Relaxed structures: Pt2Al

Biaxial strain was applied to Pt2Al in the (001) plane. Positive strain is tensile. The atoms and the rest of the lattice relaxed, so that the only stress is the imposed one.

Pt2Al (Pmma), relaxed in r2SCAN (VASP):
{"group": "Pmma", "cell": {"a": 16.371, "b": 3.924, "c": 5.463}, "sites": [["Al", "2c", 0, 0, 0.5], ["Al", "2f", 0.25, 0.5, 0.7055], ["Al", "4j", 0.0912, 0.5, 0.1897], ["Pt", "2a", 0, 0, 0], ["Pt", "2f", 0.25, 0.5, 0.2272], ["Pt", "4i", 0.1563, 0, 0.4472], ["Pt", "4i", 0.1677, 0, 0.9433], ["Pt", "4j", 0.0692, 0.5, 0.702]]}

Pt2Al (Pmma), relaxed in PBEsol (VASP):
{"group": "Pmma", "cell": {"a": 16.3, "b": 3.909, "c": 5.443}, "sites": [["Al", "2c", 0, 0, 0.5], ["Al", "2f", 0.25, 0.5, 0.7062], ["Al", "4j", 0.0911, 0.5, 0.192], ["Pt", "2a", 0, 0, 0], ["Pt", "2f", 0.25, 0.5, 0.225], ["Pt", "4i", 0.1577, 0, 0.4503], ["Pt", "4i", 0.1674, 0, 0.9465], ["Pt", "4j", 0.0702, 0.5, 0.7036]]}

Pt2Al (Pmma), -1.5% biaxial strain in the (001) plane, relaxed in r2SCAN (VASP):
{"group": "Pmma", "cell": {"a": 16.128, "b": 3.865, "c": 5.54}, "sites": [["Al", "2c", 0, 0, 0.5], ["Al", "2f", 0.25, 0.5, 0.7027], ["Al", "4j", 0.0907, 0.5, 0.1905], ["Pt", "2a", 0, 0, 0], ["Pt", "2f", 0.25, 0.5, 0.2247], ["Pt", "4i", 0.1573, 0, 0.4498], ["Pt", "4i", 0.1674, 0, 0.945], ["Pt", "4j", 0.0695, 0.5, 0.7032]]}

Pt2Al (Pmma), -1.5% biaxial strain in the (001) plane, relaxed in PBEsol (VASP):
{"group": "Pmma", "cell": {"a": 16.055, "b": 3.85, "c": 5.52}, "sites": [["Al", "2c", 0, 0, 0.5], ["Al", "2f", 0.25, 0.5, 0.7044], ["Al", "4j", 0.0905, 0.5, 0.193], ["Pt", "2a", 0, 0, 0], ["Pt", "2f", 0.25, 0.5, 0.2237], ["Pt", "4i", 0.1584, 0, 0.4525], ["Pt", "4i", 0.1673, 0, 0.9479], ["Pt", "4j", 0.0705, 0.5, 0.7051]]}

Pt2Al (Pmma), +1.5% biaxial strain in the (001) plane, relaxed in r2SCAN (VASP):
{"group": "Pmma", "cell": {"a": 16.619, "b": 3.983, "c": 5.399}, "sites": [["Al", "2c", 0, 0, 0.5], ["Al", "2f", 0.25, 0.5, 0.7092], ["Al", "4j", 0.0919, 0.5, 0.1888], ["Pt", "2a", 0, 0, 0], ["Pt", "2f", 0.25, 0.5, 0.231], ["Pt", "4i", 0.1547, 0, 0.4439], ["Pt", "4i", 0.1681, 0, 0.9404], ["Pt", "4j", 0.0686, 0.5, 0.7013]]}

Pt2Al (Pmma), +1.5% biaxial strain in the (001) plane, relaxed in PBEsol (VASP):
{"group": "Pmma", "cell": {"a": 16.544, "b": 3.967, "c": 5.38}, "sites": [["Al", "2c", 0, 0, 0.5], ["Al", "2f", 0.25, 0.5, 0.7085], ["Al", "4j", 0.0918, 0.5, 0.191], ["Pt", "2a", 0, 0, 0], ["Pt", "2f", 0.25, 0.5, 0.2269], ["Pt", "4i", 0.1567, 0, 0.4477], ["Pt", "4i", 0.1677, 0, 0.9444], ["Pt", "4j", 0.0698, 0.5, 0.7025]]}

Pt2Al (Pmma), +3% biaxial strain in the (001) plane, relaxed in r2SCAN (VASP):
{"group": "Pmma", "cell": {"a": 16.865, "b": 4.041, "c": 5.342}, "sites": [["Al", "2c", 0, 0, 0.5], ["Al", "2f", 0.25, 0.5, 0.715], ["Al", "4j", 0.0925, 0.5, 0.1883], ["Pt", "2a", 0, 0, 0], ["Pt", "2f", 0.25, 0.5, 0.2365], ["Pt", "4i", 0.1526, 0, 0.4401], ["Pt", "4i", 0.1688, 0, 0.9366], ["Pt", "4j", 0.0679, 0.5, 0.7012]]}

Pt2Al (Pmma), +3% biaxial strain in the (001) plane, relaxed in PBEsol (VASP):
{"group": "Pmma", "cell": {"a": 16.789, "b": 4.026, "c": 5.325}, "sites": [["Al", "2c", 0, 0, 0.5], ["Al", "2f", 0.25, 0.5, 0.7121], ["Al", "4j", 0.0926, 0.5, 0.1901], ["Pt", "2a", 0, 0, 0], ["Pt", "2f", 0.25, 0.5, 0.2306], ["Pt", "4i", 0.155, 0, 0.4443], ["Pt", "4i", 0.1683, 0, 0.9412], ["Pt", "4j", 0.0692, 0.5, 0.7019]]}

Pt2Al (Pmma), +3% biaxial strain in the (001) plane, other dimensions held, relaxed in r2SCAN (VASP):
{"group": "Pmma", "cell": {"a": 16.865, "b": 4.041, "c": 5.463}, "sites": [["Al", "2c", 0, 0, 0.5], ["Al", "2f", 0.25, 0.5, 0.7127], ["Al", "4j", 0.0926, 0.5, 0.1862], ["Pt", "2a", 0, 0, 0], ["Pt", "2f", 0.25, 0.5, 0.2384], ["Pt", "4i", 0.1526, 0, 0.4415], ["Pt", "4i", 0.1685, 0, 0.9379], ["Pt", "4j", 0.0676, 0.5, 0.7023]]}

Pt2Al (Pmma), +3% biaxial strain in the (001) plane, other dimensions held, relaxed in PBEsol (VASP):
{"group": "Pmma", "cell": {"a": 16.789, "b": 4.026, "c": 5.443}, "sites": [["Al", "2c", 0, 0, 0.5], ["Al", "2f", 0.25, 0.5, 0.71], ["Al", "4j", 0.0926, 0.5, 0.1882], ["Pt", "2a", 0, 0, 0], ["Pt", "2f", 0.25, 0.5, 0.2317], ["Pt", "4i", 0.1551, 0, 0.4459], ["Pt", "4i", 0.1681, 0, 0.9426], ["Pt", "4j", 0.0691, 0.5, 0.7029]]}
